Relaxed structures from a DFT study of interstitial Zn in MoSi2 (P6222)

They can include metastable forms and reference structures, such as a clean host or a free molecule. Learned potentials proposed many of the starting structures, and made any amorphous part.

A periodic cell (Mo24Si48Zn, charge -2), relaxed in DD-RSH-CAM:
73
Lattice="0 -7.9397 -6.5772 0 -7.9397 6.5772 -9.1679 0 -6.5772" pbc="T T T"
Si -8.106 -8.572 -10.943
Mo -8.052 -9.926 -8.771
Mo -5.773 -5.949 -8.768
Si -5.741 -8.609 -8.749
Si -8.037 -7.277 -8.736
Si -8.018 -4.604 -8.747
Si -4.653 -6.689 -6.655
Si -7.003 -13.188 -6.593
Mo -4.605 -11.893 -6.563
Si -6.91 -10.623 -6.596
Si -4.629 -9.248 -6.615
Mo -6.893 -7.955 -6.576
Mo -2.336 -7.962 -6.631
Si -6.916 -5.234 -6.574
Si -6.927 -2.621 -6.585
Si -9.138 -6.661 -6.507
Mo -3.542 -5.933 -4.678
Mo -5.777 -9.967 -4.485
Si -3.531 -8.602 -4.473
Mo -8.094 -13.872 -4.384
Si -5.812 -12.526 -4.355
Si -8.079 -11.258 -4.379
Si -3.445 -11.226 -4.389
Mo -1.175 -9.892 -4.384
Si -8.042 -8.6 -4.376
Si -5.731 -7.267 -4.412
Si -1.154 -7.232 -4.446
Mo -8.05 -5.939 -4.377
Si -5.793 -4.617 -4.409
Si -1.207 -4.649 -4.367
Si -8.037 -3.29 -4.378
Si -3.449 -3.346 -4.387
Si -5.791 -15.263 -4.312
Mo -5.763 -1.985 -4.343
Si -2.873 -7.092 -2.753
Zn -6.013 -8.647 -2.352
Si -3.498 -15.237 -2.203
Mo -1.178 -13.88 -2.202
Si -3.448 -12.504 -2.199
Si -5.799 -11.2 -2.206
Si -1.196 -11.234 -2.206
Mo -8.148 -9.961 -2.187
Mo -3.396 -9.912 -2.222
Si -8.115 -7.277 -2.176
Mo -5.806 -5.873 -2.182
Si -3.432 -4.673 -2.212
Si -8.041 -4.609 -2.209
Si -5.777 -3.329 -2.2
Si -1.193 -3.342 -2.173
Mo -3.48 -2.003 -2.208
Si -1.069 -8.598 -2.131
Mo -0.991 -5.95 -2
Si -4.282 -7.678 -1.312
Si -2.321 -13.161 -0.073
Si -0.033 -14.576 -0.021
Mo -0.039 -11.898 -0.016
Mo -4.636 -11.826 -0.043
Si -2.293 -10.584 0.008
Si -0.012 -9.25 0.035
Si -2.322 -5.291 0.033
Si -2.312 -2.664 -0.008
Si -0.058 -1.307 0.015
Si -4.642 -9.388 0.115
Mo -2.236 -7.961 0.098
Mo -6.963 -7.934 0.08
Mo -0.019 -3.921 0.07
Si -4.838 -6.346 0.301
Mo -1.166 -9.938 2.201
Si -3.477 -8.593 2.198
Si -1.142 -7.294 2.223
Si -1.19 -4.599 2.194
Mo -3.469 -5.918 2.255
Si -1.169 -8.615 4.389

A periodic cell (Mo24Si48Zn, charge -1, net moment 1 μB), relaxed in DD-RSH-CAM:
73
Lattice="0 -7.9397 -6.5772 0 -7.9397 6.5772 -9.1679 0 -6.5772" pbc="T T T"
Si -8.095 -8.572 -10.953
Mo -8.046 -9.923 -8.771
Si -5.739 -8.604 -8.75
Mo -5.768 -5.943 -8.771
Si -8.015 -4.599 -8.752
Si -8.041 -7.277 -8.746
Si -6.998 -13.173 -6.6
Mo -4.602 -11.888 -6.563
Si -6.907 -10.617 -6.603
Si -4.626 -9.239 -6.622
Mo -2.331 -7.955 -6.621
Mo -6.899 -7.946 -6.581
Si -4.648 -6.67 -6.642
Si -6.918 -5.234 -6.58
Si -6.919 -2.625 -6.593
Si -9.143 -6.647 -6.527
Mo -3.544 -5.96 -4.632
Mo -5.768 -9.977 -4.502
Si -3.53 -8.603 -4.474
Mo -8.084 -13.875 -4.382
Si -8.074 -11.26 -4.385
Si -3.438 -11.222 -4.389
Mo -1.171 -9.893 -4.389
Si -8.052 -8.597 -4.384
Si -5.735 -7.264 -4.429
Si -1.169 -7.234 -4.419
Mo -8.057 -5.938 -4.385
Si -5.794 -4.617 -4.415
Si -1.203 -4.647 -4.36
Si -3.433 -3.357 -4.381
Si -8.036 -3.291 -4.385
Mo -5.771 -1.974 -4.359
Si -5.794 -15.254 -4.306
Si -5.811 -12.52 -4.349
Si -2.929 -7.174 -2.67
Zn -6.058 -8.638 -2.419
Si -3.495 -15.227 -2.189
Mo -1.177 -13.878 -2.198
Si -3.441 -12.508 -2.197
Si -5.791 -11.189 -2.204
Si -1.194 -11.238 -2.21
Mo -8.15 -9.964 -2.189
Mo -3.393 -9.899 -2.214
Si -8.125 -7.266 -2.183
Mo -5.793 -5.873 -2.205
Si -3.436 -4.681 -2.208
Si -8.036 -4.605 -2.216
Si -5.773 -3.326 -2.206
Si -1.2 -3.342 -2.176
Mo -3.48 -1.998 -2.214
Si -1.055 -8.605 -2.146
Mo -1.022 -5.968 -2.021
Si -4.428 -7.751 -1.228
Si -2.323 -13.174 -0.054
Si -0.032 -14.573 -0.011
Mo -0.035 -11.9 -0.017
Mo -4.629 -11.841 -0.034
Si -2.27 -10.6 -0.001
Si -0.013 -9.245 0.028
Si -2.32 -5.279 0.027
Si -2.309 -2.659 -0.011
Si -0.054 -1.295 0.008
Mo -2.261 -7.963 0.068
Mo -6.935 -7.892 0.053
Mo -0.02 -3.917 0.061
Si -4.548 -9.452 0.183
Si -4.829 -6.306 0.324
Mo -1.168 -9.936 2.192
Si -3.454 -8.579 2.221
Si -1.142 -7.285 2.21
Si -1.185 -4.598 2.191
Mo -3.453 -5.915 2.251
Si -1.167 -8.606 4.386

A periodic cell (Mo24Si48Zn, charge +1, net moment 1 μB), relaxed in HSE06:
73
Lattice="0 -7.9397 -6.5772 0 -7.9397 6.5772 -9.1679 0 -6.5772" pbc="T T T"
Si -8.029 -8.656 -11.016
Si -7.658 -7.288 -9.064
Mo -7.937 -9.972 -8.801
Mo -5.686 -5.964 -8.767
Si -8.013 -4.671 -8.758
Si -5.629 -8.653 -8.749
Zn -9.15 -7.952 -7.681
Si -9.132 -14.604 -6.596
Si -6.852 -13.219 -6.591
Mo -9.149 -11.932 -6.56
Si -6.771 -10.64 -6.593
Si -4.565 -9.249 -6.566
Mo -2.27 -7.938 -6.578
Si -4.551 -6.656 -6.569
Si -6.87 -5.313 -6.576
Mo -9.149 -3.969 -6.561
Si -6.843 -2.692 -6.579
Mo -6.802 -7.978 -6.523
Si -8.973 -9.564 -6.285
Mo -7.984 -13.884 -4.454
Mo -1.153 -9.956 -4.454
Si -5.676 -15.252 -4.411
Si -5.707 -12.561 -4.386
Si -3.427 -11.277 -4.388
Mo -5.69 -9.947 -4.369
Si -3.459 -8.587 -4.41
Si -5.683 -7.295 -4.377
Si -1.105 -7.245 -4.442
Mo -3.442 -5.949 -4.401
Si -5.718 -4.638 -4.396
Si -1.167 -4.626 -4.379
Si -7.969 -3.332 -4.377
Si -3.418 -3.32 -4.398
Mo -5.695 -2.007 -4.401
Si -7.954 -11.293 -4.346
Si -7.977 -8.573 -4.317
Mo -7.991 -5.948 -4.33
Si -1.479 -8.613 -2.486
Si -3.438 -15.227 -2.183
Mo -1.123 -13.899 -2.183
Si -3.371 -12.552 -2.189
Si -5.767 -11.289 -2.188
Si -1.125 -11.232 -2.182
Mo -8.015 -9.943 -2.185
Mo -3.45 -9.938 -2.193
Si -5.699 -8.614 -2.183
Si -8.029 -7.295 -2.165
Si -3.51 -7.249 -2.176
Mo -5.712 -5.968 -2.184
Mo -1.199 -5.929 -2.228
Si -7.969 -4.616 -2.187
Si -3.404 -4.62 -2.219
Si -5.732 -3.34 -2.22
Si -1.17 -3.344 -2.19
Mo -3.426 -1.994 -2.184
Si -2.289 -13.207 -0.003
Mo -4.565 -11.918 -0.005
Si -2.261 -10.587 0
Si -4.58 -9.244 0.008
Mo -6.86 -7.961 -0.001
Mo -2.331 -7.918 0.05
Si -4.566 -6.649 0.011
Si -2.359 -5.259 -0.017
Mo -4.565 -3.98 -0.01
Si -2.278 -2.68 -0.014
Si 0 -1.297 -0.019
Si -0.156 -6.338 0.292
Mo -1.147 -9.947 2.244
Si -3.454 -8.602 2.202
Mo -3.446 -5.95 2.208
Si -1.18 -4.604 2.233
Si -1.158 -7.325 2.259
Si -1.109 -8.604 4.414
